Relaxed structures: CsRbAg2HfSe4

In CsRbAg2HfSe4, one Hf atom in 4 was replaced by Sc, Ta or Bi. All runs used one cell of 36 atoms, in which the atoms and the lattice relaxed.

CsRbAg2HfSe4 (P2), relaxed in r2SCAN:
{"group": "P2", "cell": {"a": 6.308, "b": 6.281, "c": 7.717, "beta": 112.6}, "sites": [["Ag", "1b", 0, 0.7341, 0.5], ["Ag", "1d", 0.5, 0.2329, 0.5], ["Cs", "1a", 0, 0.0043, 0], ["Hf", "1d", 0.5, 0.7321, 0.5], ["Rb", "1c", 0.5, 0.4733, 0], ["Se", "2e", 0.1716, 0.5041, 0.2895], ["Se", "2e", 0.3716, 0.9602, 0.7115]]}

CsRbAg2HfSe4 (P2), relaxed in PBEsol:
{"group": "P2", "cell": {"a": 6.194, "b": 6.175, "c": 7.582, "beta": 112.82}, "sites": [["Ag", "1b", 0, 0.7342, 0.5], ["Ag", "1d", 0.5, 0.233, 0.5], ["Cs", "1a", 0, 0.0019, 0], ["Hf", "1d", 0.5, 0.7323, 0.5], ["Rb", "1c", 0.5, 0.4743, 0], ["Se", "2e", 0.1653, 0.5004, 0.2868], ["Se", "2e", 0.3698, 0.9643, 0.7142]]}

CsRbAg2HfSe4 (P2), relaxed in r2SCAN+D3(BJ)-ATM:
{"group": "P2", "cell": {"a": 6.259, "b": 6.235, "c": 7.65, "beta": 112.72}, "sites": [["Ag", "1b", 0, 0.7346, 0.5], ["Ag", "1d", 0.5, 0.2332, 0.5], ["Cs", "1a", 0, 0.005, 0], ["Hf", "1d", 0.5, 0.7323, 0.5], ["Rb", "1c", 0.5, 0.4706, 0], ["Se", "2e", 0.1686, 0.5032, 0.2872], ["Se", "2e", 0.3718, 0.9616, 0.7139]]}

Sc substituting for Hf in CsRbAg2HfSe4 (P2), 1 in 4, relaxed in r2SCAN:
36
Lattice="-3.3122 -6.2837 -7.1193 3.3122 -6.2837 7.1193 -9.2852 0 7.0978" pbc="T T T"
Hf -1.656 -7.963 -3.56
Ag -1.656 -4.806 -3.56
Se -9.396 -6.542 -2.062
Se -3.089 -6.533 -2.055
Rb -3.15 -3.257 -0.085
Rb -3.069 -9.651 0.049
Cs -6.299 -6.262 -0.011
Cs 0.011 -6.263 0.039
Se -6.066 -9.408 2.041
Se -9.509 -6.533 2.033
Se -3.202 -6.542 2.041
Se -6.076 -3.115 2.035
Se 0.188 -9.431 2.052
Se 0.204 -3.113 2.077
Se -3.2 -0.252 2.068
Ag -7.788 -7.96 3.515
Hf -4.636 -7.972 3.546
Ag -4.637 -4.825 3.526
Ag -7.81 -1.669 3.53
Ag -4.648 -11.109 3.572
Ag -1.475 -7.952 3.567
Sc 1.656 -7.958 3.56
Ag 1.656 -4.823 3.56
Hf -4.65 -1.688 3.552
Ag -1.498 -1.676 3.583
Se -9.489 -9.397 5.021
Se -6.085 -6.535 5.03
Se -9.474 -3.147 5.046
Se -3.21 -9.399 5.063
Se 0.191 -6.485 5.065
Se -3.219 -3.124 5.056
Rb -6.216 -3.367 7.049
Cs -2.986 -6.238 7.109
Rb -6.135 -9.541 7.183
Se -6.164 -6.485 9.152
Cs -5.984 -6.263 14.178

Sc substituting for Hf in CsRbAg2HfSe4 (P2), 1 in 4, relaxed in PBEsol:
36
Lattice="-3.2398 -6.1804 -6.9666 3.2398 -6.1804 6.9666 -9.1357 0 6.9704" pbc="T T T"
Hf -1.62 -7.83 -3.483
Ag -1.62 -4.731 -3.483
Se -9.244 -6.409 -1.981
Se -3.048 -6.4 -1.986
Rb -3.091 -3.209 -0.073
Rb -3.024 -9.488 0.045
Cs -6.188 -6.168 0.002
Cs 0.009 -6.168 0.037
Se -5.995 -9.274 1.989
Se 0.154 -9.292 1.991
Se -9.327 -6.4 1.989
Se -3.131 -6.409 1.984
Se -6 -3.084 1.984
Se 0.166 -3.082 2.011
Ag -4.573 -10.923 3.505
Ag -7.659 -7.827 3.46
Hf -4.562 -7.838 3.481
Ag -1.463 -7.824 3.496
Sc 1.62 -7.827 3.483
Ag -4.563 -4.743 3.465
Ag 1.62 -4.737 3.483
Hf -4.573 -1.658 3.489
Ag -7.672 -1.643 3.474
Ag -1.477 -1.647 3.511
Se -9.302 -9.263 4.959
Se -3.135 -9.265 4.986
Se -6.006 -6.403 4.959
Se 0.162 -6.361 4.978
Se -9.29 -3.112 4.98
Se -3.14 -3.094 4.981
Rb -6.111 -3.307 6.926
Rb -6.045 -9.389 7.043
Cs -2.948 -6.153 6.968
Se -6.058 -6.361 8.959
Se 0.11 -6.403 8.978
Cs -5.905 -6.168 13.9

Sc substituting for Hf in CsRbAg2HfSe4 (P2), 1 in 4, relaxed in r2SCAN+D3(BJ)-ATM:
36
Lattice="-3.2801 -6.2384 -7.0476 3.2801 -6.2384 7.0476 -9.2197 0 7.0378" pbc="T T T"
Hf -1.64 -7.904 -3.524
Ag -1.64 -4.77 -3.524
Se -9.329 -6.483 -2.017
Se -3.068 -6.477 -2.014
Rb -3.121 -3.257 -0.071
Rb -3.054 -9.592 0.041
Cs -6.25 -6.207 -0.005
Cs 0.012 -6.214 0.036
Se 0.173 -9.368 2.014
Se -6.032 -9.344 2.007
Se -9.432 -6.477 2.004
Se -3.171 -6.483 2.007
Se -6.043 -3.098 2.007
Se 0.187 -3.096 2.04
Ag -4.616 -11.026 3.539
Ag -7.73 -7.9 3.485
Hf -4.602 -7.912 3.514
Ag -1.467 -7.893 3.533
Sc 1.64 -7.901 3.524
Ag -4.604 -4.788 3.499
Ag 1.64 -4.787 3.524
Ag -7.753 -1.655 3.504
Hf -4.618 -1.674 3.524
Ag -1.49 -1.661 3.552
Se -9.406 -9.334 4.997
Se -3.177 -9.337 5.031
Se -6.047 -6.482 5.003
Se 0.179 -6.431 5.033
Se -9.393 -3.13 5.024
Se -3.188 -3.106 5.031
Cs -2.97 -6.194 7.043
Rb -6.165 -3.353 6.997
Rb -6.099 -9.496 7.109
Se 0.108 -6.482 9.082
Se -6.119 -6.431 9.052
Cs -5.952 -6.214 14.049

Ta substituting for Hf in CsRbAg2HfSe4 (P2), 1 in 4, spin-polarized, relaxed in r2SCAN:
36
Lattice="-3.3341 -6.241 -7.149 3.3341 -6.241 7.149 -9.306 0 7.1085" pbc="T T T"
Hf -1.667 -7.914 -3.575
Ag -1.667 -4.762 -3.575
Se -9.429 -6.482 -2.086
Se -3.113 -6.475 -2.079
Cs -0.008 -12.436 0.022
Rb -3.171 -9.512 -0.018
Cs -6.32 -6.211 -0.02
Rb -3.16 -3.309 -0.003
Se -6.103 -9.335 2.045
Se 0.235 -9.252 2.047
Se -9.527 -6.475 2.038
Se -3.212 -6.482 2.046
Se -6.096 -3.102 2.05
Se 0.226 -3.11 2.071
Ag -4.653 -11.029 3.549
Ag -7.8 -1.656 3.547
Ag -7.814 -7.899 3.551
Hf -4.654 -7.912 3.554
Ag -1.506 -7.897 3.561
Ta 1.667 -7.913 3.575
Ag -4.652 -4.788 3.559
Ag 1.667 -4.82 3.575
Hf -4.652 -1.671 3.555
Ag -1.492 -1.658 3.557
Se -9.532 -9.351 5.037
Se -3.21 -9.343 5.058
Se 0.236 -6.583 5.107
Se -6.096 -6.489 5.067
Se -3.203 -3.094 5.063
Se -9.541 -3.011 5.061
Rb -6.146 -9.55 7.112
Cs -9.298 -6.195 7.086
Cs -2.986 -6.23 7.129
Rb -6.135 -3.271 7.126
Se -6.208 -6.583 9.15
Se 0.125 -6.489 9.191

Ta substituting for Hf in CsRbAg2HfSe4 (P2), 1 in 4, spin-polarized, relaxed in PBEsol:
36
Lattice="-3.2405 -6.1413 -7.0194 3.2405 -6.1413 7.0194 -9.1163 0 7.0131" pbc="T T T"
Hf -1.62 -7.782 -3.51
Ag -1.62 -4.681 -3.51
Se -9.243 -6.357 -2.01
Se -3.066 -6.34 -2.025
Cs 0.001 -12.257 0.032
Rb -3.141 -9.332 -0.035
Cs -6.178 -6.135 -0.003
Rb -3.115 -3.257 0.027
Se -6.006 -9.209 2.016
Se 0.236 -9.136 1.991
Se -3.114 -6.357 2.004
Se -9.291 -6.34 2.018
Se -6.032 -3.078 2.023
Se 0.19 -3.076 1.999
Ag -4.547 -10.858 3.498
Ag -7.644 -7.771 3.53
Hf -4.547 -7.79 3.508
Ag -1.445 -7.776 3.488
Ta 1.62 -7.787 3.51
Ag -4.569 -4.717 3.515
Ag 1.62 -4.731 3.51
Ag -7.671 -1.635 3.525
Hf -4.569 -1.648 3.505
Ag -1.472 -1.63 3.483
Se -9.307 -9.217 5.014
Se -3.085 -9.219 4.991
Se -5.976 -6.373 5.038
Se 0.231 -6.431 5.011
Se -3.111 -3.068 4.997
Se -9.353 -2.995 5.022
Rb -6.001 -9.399 6.986
Cs -9.118 -6.116 6.981
Cs -2.938 -6.147 7.016
Rb -5.975 -3.191 7.048
Se -6.107 -6.431 9.021
Se 0.1 -6.373 8.995

Ta substituting for Hf in CsRbAg2HfSe4 (P2), 1 in 4, spin-polarized, relaxed in r2SCAN+D3(BJ)-ATM:
36
Lattice="-3.2989 -6.1942 -7.0782 3.2989 -6.1942 7.0782 -9.2338 0 7.0503" pbc="T T T"
Hf -1.649 -7.853 -3.539
Ag -1.649 -4.724 -3.539
Se -9.355 -6.426 -2.039
Se -3.091 -6.417 -2.039
Cs -0.006 -12.337 0.026
Rb -3.146 -9.461 -0.02
Cs -6.266 -6.162 -0.014
Rb -3.133 -3.299 0.002
Se -6.066 -9.272 2.016
Se 0.22 -9.187 2.009
Se -9.442 -6.417 2.011
Se -3.178 -6.426 2.011
Se -6.062 -3.084 2.021
Se 0.208 -3.093 2.036
Ag -4.619 -10.945 3.522
Hf -4.615 -7.852 3.524
Ta 1.649 -7.851 3.539
Ag -7.751 -7.837 3.525
Ag -1.492 -7.834 3.529
Ag -4.615 -4.751 3.528
Ag 1.649 -4.781 3.539
Hf -4.618 -1.657 3.527
Ag -7.742 -1.64 3.521
Ag -1.483 -1.643 3.525
Se -9.442 -9.287 5.015
Se -3.172 -9.278 5.029
Se -6.053 -6.431 5.041
Se -3.168 -3.077 5.034
Se -9.454 -2.993 5.041
Se 0.225 -6.525 5.08
Rb -6.101 -9.493 7.048
Cs -9.227 -6.143 7.025
Cs -2.967 -6.178 7.064
Rb -6.088 -3.266 7.07
Se -6.16 -6.525 9.049
Se 0.119 -6.431 9.087

Bi substituting for Hf in CsRbAg2HfSe4 (P2), 1 in 4, spin-polarized, relaxed in r2SCAN:
36
Lattice="-3.344 -6.3149 -7.1376 3.344 -6.3149 7.1376 -9.3704 0 7.1138" pbc="T T T"
Hf -1.672 -8.016 -3.569
Ag -1.672 -4.926 -3.569
Se -9.444 -6.567 -2.078
Se -3.108 -6.597 -2.041
Rb -3.191 -9.619 0.009
Cs -6.357 -6.268 -0.012
Rb -3.118 -3.301 0.002
Cs -0.011 -6.347 0.073
Se 0.065 -9.584 2.033
Se -9.607 -6.597 2.017
Se -6.063 -3.111 2.022
Se -6.157 -9.439 2.059
Se -3.27 -6.567 2.054
Se 0.215 -3.122 2.062
Ag -7.881 -7.986 3.545
Ag -7.759 -1.686 3.523
Ag -4.692 -11.145 3.55
Hf -4.726 -7.992 3.559
Ag -1.611 -8.001 3.591
Bi 1.672 -8.025 3.569
Ag -4.679 -4.83 3.563
Ag 1.672 -4.79 3.569
Hf -4.645 -1.677 3.554
Ag -1.49 -1.671 3.569
Se -6.168 -6.537 5.038
Se -9.585 -9.437 5.052
Se -3.308 -9.426 5.092
Se 0.1 -6.464 5.134
Se -9.436 -3.269 5.081
Se -3.214 -3.124 5.055
Rb -6.252 -9.616 7.112
Cs -3.013 -6.286 7.126
Rb -6.179 -3.304 7.105
Se -6.127 -6.464 9.117
Se 0.142 -6.537 9.213
Cs -6.015 -6.347 14.179

Bi substituting for Hf in CsRbAg2HfSe4 (P2), 1 in 4, spin-polarized, relaxed in PBEsol:
36
Lattice="-3.2492 -6.1967 -6.9785 3.2492 -6.1967 6.9785 -9.1874 0 6.9939" pbc="T T T"
Hf -1.625 -7.868 -3.489
Ag -1.625 -4.786 -3.489
Se -9.278 -6.413 -1.992
Se -3.047 -6.44 -1.97
Rb -3.098 -9.447 0.024
Cs -6.218 -6.163 0.008
Rb -3.056 -3.223 -0.019
Cs 0.014 -6.253 0.066
Se 0.002 -9.457 1.934
Se -6.043 -9.287 2.013
Se -9.39 -6.44 1.985
Se -3.158 -6.413 2.007
Se -5.995 -3.077 1.977
Se 0.162 -3.103 2.015
Ag -4.6 -10.935 3.511
Ag -1.518 -7.854 3.525
Bi 1.625 -7.858 3.489
Ag -7.715 -7.844 3.482
Hf -4.609 -7.839 3.498
Ag 1.625 -4.753 3.489
Ag -4.588 -4.738 3.483
Ag -7.67 -1.657 3.469
Hf -4.578 -1.642 3.496
Ag -1.473 -1.647 3.512
Se -9.349 -9.3 4.979
Se -3.193 -9.273 5.017
Se -6.061 -6.385 4.955
Se -3.144 -3.091 4.981
Se 0.036 -6.278 5.097
Se -9.19 -3.26 5.06
Cs -9.201 -0.057 6.928
Rb -6.131 -9.42 7.013
Cs -2.969 -6.158 6.986
Rb -6.09 -3.25 6.969
Se -5.974 -6.278 8.876
Se 0.123 -6.385 9.018

Bi substituting for Hf in CsRbAg2HfSe4 (P2), 1 in 4, spin-polarized, relaxed in r2SCAN+D3(BJ)-ATM:
36
Lattice="-3.3057 -6.2607 -7.0694 3.3057 -6.2607 7.0694 -9.2929 0 7.0597" pbc="T T T"
Hf -1.653 -7.944 -3.535
Ag -1.653 -4.868 -3.535
Se -9.368 -6.5 -2.033
Se -3.084 -6.525 -2.004
Rb -3.171 -9.547 0.008
Cs -6.299 -6.21 -0.005
Rb -3.097 -3.296 -0.002
Cs -0.005 -6.292 0.071
Se 0.048 -9.511 1.985
Se -6.116 -9.361 2.032
Se -9.515 -6.525 1.995
Se -3.231 -6.5 2.024
Se -6.031 -3.092 1.996
Se 0.198 -3.104 2.028
Ag -4.653 -11.047 3.523
Bi 1.653 -7.957 3.535
Ag -7.812 -7.912 3.526
Hf -4.682 -7.921 3.534
Ag -4.64 -4.787 3.536
Ag 1.653 -4.759 3.535
Ag -7.709 -1.674 3.504
Hf -4.611 -1.66 3.526
Ag -1.481 -1.651 3.533
Ag -1.584 -7.934 3.556
Se -9.491 -9.365 5.032
Se -6.119 -6.471 5.021
Se -3.177 -3.1 5.028
Se -3.262 -9.353 5.064
Se 0.088 -6.4 5.113
Se -9.341 -3.25 5.075
Rb -6.196 -9.556 7.061
Cs -2.994 -6.225 7.065
Rb -6.122 -3.286 7.052
Se -6.075 -6.4 9.017
Se 0.132 -6.471 9.108
Cs -5.982 -6.292 14.058
